Relaxed structures: TaNbCAs

In TaNbCAs, one As atom in 8 (next to 6 Nb) was replaced by Si, Ga or Bi. All runs used one cell of 32 atoms, in which the atoms and the lattice relaxed.

TaNbCAs (P-6m2), relaxed in r2SCAN:
{"group": "P-6m2", "cell": {"a": 3.341, "c": 11.83}, "sites": [["As", "1b", 0, 0, 0.5], ["As", "1c", "1/3", "2/3", 0], ["C", "2i", "2/3", "1/3", 0.2529], ["Nb", "2g", 0, 0, 0.1562], ["Ta", "2h", "1/3", "2/3", 0.3443]]}

TaNbCAs (P-6m2), relaxed in PBEsol:
{"group": "P-6m2", "cell": {"a": 3.3, "c": 11.863}, "sites": [["As", "1b", 0, 0, 0.5], ["As", "1e", "2/3", "1/3", 0], ["C", "2h", "1/3", "2/3", 0.2521], ["Nb", "2g", 0, 0, 0.1559], ["Ta", "2i", "2/3", "1/3", 0.3445]]}

TaNbCAs (P-6m2), relaxed in r2SCAN+rVV10:
{"group": "P-6m2", "cell": {"a": 3.332, "c": 11.812}, "sites": [["As", "1b", 0, 0, 0.5], ["As", "1c", "1/3", "2/3", 0], ["C", "2i", "2/3", "1/3", 0.2529], ["Nb", "2g", 0, 0, 0.156], ["Ta", "2h", "1/3", "2/3", 0.3446]]}

TaNbCAs (P-6m2), relaxed in HSE12s:
{"group": "P-6m2", "cell": {"a": 3.313, "c": 11.808}, "sites": [["As", "1b", 0, 0, 0.5], ["As", "1c", "1/3", "2/3", 0], ["C", "2i", "2/3", "1/3", 0.2518], ["Nb", "2g", 0, 0, 0.156], ["Ta", "2h", "1/3", "2/3", 0.3439]]}

TaNbCAs (P-6m2), relaxed in HSE06:
{"group": "P-6m2", "cell": {"a": 3.318, "c": 11.82}, "sites": [["As", "1b", 0, 0, 0.5], ["As", "1e", "2/3", "1/3", 0], ["C", "2h", "1/3", "2/3", 0.2519], ["Nb", "2g", 0, 0, 0.1559], ["Ta", "2i", "2/3", "1/3", 0.344]]}

Si substituting for As (next to 6 Nb) in TaNbCAs (P-6m2), 1 in 8, relaxed in r2SCAN:
{"group": "P-6m2", "cell": {"a": 6.664, "c": 11.846}, "sites": [["As", "1b", 0, 0, 0.5], ["As", "3j", 0.3321, 0.166, 0], ["As", "3k", 0.5003, 0.0006, 0.5], ["C", "2i", "2/3", "1/3", 0.2526], ["C", "6n", 0.1674, 0.3348, 0.2527], ["Nb", "2g", 0, 0, 0.1568], ["Nb", "6n", 0.0027, 0.5013, 0.1548], ["Si", "1c", "1/3", "2/3", 0], ["Ta", "2h", "1/3", "2/3", 0.3448], ["Ta", "6n", 0.3324, 0.1662, 0.3445]]}

Si substituting for As (next to 6 Nb) in TaNbCAs (P-6m2), 1 in 8, relaxed in PBEsol:
{"group": "P-6m2", "cell": {"a": 6.587, "c": 11.873}, "sites": [["As", "1b", 0, 0, 0.5], ["As", "3j", 0.3322, 0.1661, 0], ["As", "3k", 0.5003, 0.0005, 0.5], ["C", "2i", "2/3", "1/3", 0.2518], ["C", "6n", 0.1673, 0.3347, 0.2518], ["Nb", "2g", 0, 0, 0.1564], ["Nb", "6n", 0.0016, 0.5008, 0.1548], ["Si", "1c", "1/3", "2/3", 0], ["Ta", "2h", "1/3", "2/3", 0.3448], ["Ta", "6n", 0.3329, 0.1664, 0.3447]]}

Si substituting for As (next to 6 Nb) in TaNbCAs (P-6m2), 1 in 8, relaxed in r2SCAN+rVV10:
{"group": "P-6m2", "cell": {"a": 6.647, "c": 11.828}, "sites": [["As", "1b", 0, 0, 0.5], ["As", "3j", 0.3321, 0.1661, 0], ["As", "3k", 0.5003, 0.0006, 0.5], ["C", "2i", "2/3", "1/3", 0.2526], ["C", "6n", 0.1674, 0.3348, 0.2526], ["Nb", "2g", 0, 0, 0.1567], ["Nb", "6n", 0.0025, 0.5013, 0.1547], ["Si", "1c", "1/3", "2/3", 0], ["Ta", "2h", "1/3", "2/3", 0.3451], ["Ta", "6n", 0.3325, 0.1662, 0.3448]]}

Si substituting for As (next to 6 Nb) in TaNbCAs (P-6m2), 1 in 8, relaxed in HSE12s:
{"group": "P-6m2", "cell": {"a": 6.609, "c": 11.828}, "sites": [["As", "1b", 0, 0, 0.5], ["As", "3j", 0.332, 0.166, 0], ["As", "3k", 0.5003, 0.0006, 0.5], ["C", "2i", "2/3", "1/3", 0.2515], ["C", "6n", 0.1674, 0.3349, 0.2515], ["Nb", "2g", 0, 0, 0.1567], ["Nb", "6n", 0.0019, 0.5009, 0.1549], ["Si", "1c", "1/3", "2/3", 0], ["Ta", "2h", "1/3", "2/3", 0.3444], ["Ta", "6n", 0.3325, 0.1662, 0.3442]]}

Si substituting for As (next to 6 Nb) in TaNbCAs (P-6m2), 1 in 8, relaxed in HSE06:
{"group": "P-6m2", "cell": {"a": 6.619, "c": 11.838}, "sites": [["As", "1b", 0, 0, 0.5], ["As", "3j", 0.332, 0.166, 0], ["As", "3k", 0.5003, 0.0006, 0.5], ["C", "2i", "2/3", "1/3", 0.2516], ["C", "6n", 0.1675, 0.3349, 0.2516], ["Nb", "2g", 0, 0, 0.1567], ["Nb", "6n", 0.002, 0.501, 0.1548], ["Si", "1c", "1/3", "2/3", 0], ["Ta", "2h", "1/3", "2/3", 0.3444], ["Ta", "6n", 0.3324, 0.1662, 0.3442]]}

Ga substituting for As (next to 6 Nb) in TaNbCAs (P-6m2), 1 in 8, relaxed in r2SCAN:
{"group": "P-6m2", "cell": {"a": 6.655, "c": 11.916}, "sites": [["As", "1b", 0, 0, 0.5], ["As", "3j", 0.3331, 0.1665, 0], ["As", "3k", 0.5003, 0.0006, 0.5], ["C", "2i", "2/3", "1/3", 0.2545], ["C", "6n", 0.1678, 0.3355, 0.253], ["Ga", "1c", "1/3", "2/3", 0], ["Nb", "2g", 0, 0, 0.1574], ["Nb", "6n", 0.5016, 0.0031, 0.158], ["Ta", "2h", "1/3", "2/3", 0.3453], ["Ta", "6n", 0.332, 0.166, 0.3458]]}

Ga substituting for As (next to 6 Nb) in TaNbCAs (P-6m2), 1 in 8, relaxed in PBEsol:
{"group": "P-6m2", "cell": {"a": 6.578, "c": 11.946}, "sites": [["As", "1b", 0, 0, 0.5], ["As", "3j", 0.3335, 0.1667, 0], ["As", "3k", 0.5002, 0.0004, 0.5], ["C", "2i", "2/3", "1/3", 0.2539], ["C", "6n", 0.1675, 0.335, 0.2523], ["Ga", "1c", "1/3", "2/3", 0], ["Nb", "2g", 0, 0, 0.1569], ["Nb", "6n", 0.502, 0.004, 0.1579], ["Ta", "2h", "1/3", "2/3", 0.3452], ["Ta", "6n", 0.3323, 0.1661, 0.346]]}

Ga substituting for As (next to 6 Nb) in TaNbCAs (P-6m2), 1 in 8, relaxed in r2SCAN+rVV10:
{"group": "P-6m2", "cell": {"a": 6.638, "c": 11.896}, "sites": [["As", "1b", 0, 0, 0.5], ["As", "3j", 0.3331, 0.1665, 0], ["As", "3k", 0.5003, 0.0006, 0.5], ["C", "2i", "2/3", "1/3", 0.2544], ["C", "6n", 0.1677, 0.3355, 0.253], ["Ga", "1c", "1/3", "2/3", 0], ["Nb", "2g", 0, 0, 0.1572], ["Nb", "6n", 0.5015, 0.0031, 0.1577], ["Ta", "2h", "1/3", "2/3", 0.3455], ["Ta", "6n", 0.332, 0.166, 0.346]]}

Ga substituting for As (next to 6 Nb) in TaNbCAs (P-6m2), 1 in 8, relaxed in HSE12s:
{"group": "P-6m2", "cell": {"a": 6.601, "c": 11.91}, "sites": [["As", "1b", 0, 0, 0.5], ["As", "3j", 0.3331, 0.1665, 0], ["As", "3k", 0.5003, 0.0006, 0.5], ["C", "2i", "2/3", "1/3", 0.2539], ["C", "6n", 0.1677, 0.3354, 0.2522], ["Ga", "1c", "1/3", "2/3", 0], ["Nb", "2g", 0, 0, 0.1575], ["Nb", "6n", 0.5022, 0.0045, 0.1586], ["Ta", "2h", "1/3", "2/3", 0.345], ["Ta", "6n", 0.332, 0.166, 0.3456]]}

Ga substituting for As (next to 6 Nb) in TaNbCAs (P-6m2), 1 in 8, relaxed in HSE06:
{"group": "P-6m2", "cell": {"a": 6.611, "c": 11.92}, "sites": [["As", "1b", 0, 0, 0.5], ["As", "3j", 0.3331, 0.1665, 0], ["As", "3k", 0.5003, 0.0007, 0.5], ["C", "2i", "2/3", "1/3", 0.2539], ["C", "6n", 0.1677, 0.3355, 0.2522], ["Ga", "1c", "1/3", "2/3", 0], ["Nb", "2g", 0, 0, 0.1575], ["Nb", "6n", 0.5022, 0.0043, 0.1584], ["Ta", "2h", "1/3", "2/3", 0.345], ["Ta", "6n", 0.332, 0.166, 0.3456]]}

Bi substituting for As (next to 6 Nb) in TaNbCAs (P-6m2), 1 in 8, relaxed in r2SCAN:
{"group": "P-6m2", "cell": {"a": 6.695, "c": 12.015}, "sites": [["As", "1b", 0, 0, 0.5], ["As", "3j", 0.337, 0.1685, 0], ["As", "3k", 0.0014, 0.5007, 0.5], ["Bi", "1c", "1/3", "2/3", 0], ["C", "2i", "2/3", "1/3", 0.261], ["C", "6n", 0.1662, 0.3323, 0.255], ["Nb", "2g", 0, 0, 0.1577], ["Nb", "6n", 0.5058, 0.0115, 0.1646], ["Ta", "2h", "1/3", "2/3", 0.3456], ["Ta", "6n", 0.3297, 0.1649, 0.3477]]}

Bi substituting for As (next to 6 Nb) in TaNbCAs (P-6m2), 1 in 8, relaxed in PBEsol:
{"group": "P-6m2", "cell": {"a": 6.606, "c": 12.072}, "sites": [["As", "1b", 0, 0, 0.5], ["As", "3j", 0.3378, 0.1689, 0], ["As", "3k", 0.0014, 0.5007, 0.5], ["Bi", "1c", "1/3", "2/3", 0], ["C", "2i", "2/3", "1/3", 0.2609], ["C", "6n", 0.166, 0.332, 0.2543], ["Nb", "2g", 0, 0, 0.1575], ["Nb", "6n", 0.5059, 0.0117, 0.1646], ["Ta", "2h", "1/3", "2/3", 0.346], ["Ta", "6n", 0.3296, 0.1648, 0.3483]]}

Bi substituting for As (next to 6 Nb) in TaNbCAs (P-6m2), 1 in 8, relaxed in r2SCAN+rVV10:
{"group": "P-6m2", "cell": {"a": 6.676, "c": 11.996}, "sites": [["As", "1b", 0, 0, 0.5], ["As", "3j", 0.337, 0.1685, 0], ["As", "3k", 0.0012, 0.5006, 0.5], ["Bi", "1c", "1/3", "2/3", 0], ["C", "2i", "2/3", "1/3", 0.2611], ["C", "6n", 0.1662, 0.3324, 0.2549], ["Nb", "2g", 0, 0, 0.1575], ["Nb", "6n", 0.5058, 0.0116, 0.1643], ["Ta", "2h", "1/3", "2/3", 0.3458], ["Ta", "6n", 0.3297, 0.1648, 0.3479]]}

Bi substituting for As (next to 6 Nb) in TaNbCAs (P-6m2), 1 in 8, relaxed in HSE12s:
{"group": "P-6m2", "cell": {"a": 6.642, "c": 11.98}, "sites": [["As", "1b", 0, 0, 0.5], ["As", "3j", 0.3371, 0.1685, 0], ["As", "3k", 0.0013, 0.5006, 0.5], ["Bi", "1c", "1/3", "2/3", 0], ["C", "2i", "2/3", "1/3", 0.2597], ["C", "6n", 0.1661, 0.3323, 0.2538], ["Nb", "2g", 0, 0, 0.1575], ["Nb", "6n", 0.5056, 0.0112, 0.1641], ["Ta", "2h", "1/3", "2/3", 0.345], ["Ta", "6n", 0.3298, 0.1649, 0.3471]]}

Bi substituting for As (next to 6 Nb) in TaNbCAs (P-6m2), 1 in 8, relaxed in HSE06:
{"group": "P-6m2", "cell": {"a": 6.652, "c": 11.992}, "sites": [["As", "1b", 0, 0, 0.5], ["As", "3j", 0.3371, 0.1685, 0], ["As", "3k", 0.0013, 0.5006, 0.5], ["Bi", "1c", "1/3", "2/3", 0], ["C", "2i", "2/3", "1/3", 0.2599], ["C", "6n", 0.1661, 0.3323, 0.2539], ["Nb", "2g", 0, 0, 0.1574], ["Nb", "6n", 0.5057, 0.0113, 0.1641], ["Ta", "2h", "1/3", "2/3", 0.345], ["Ta", "6n", 0.3297, 0.1649, 0.3471]]}
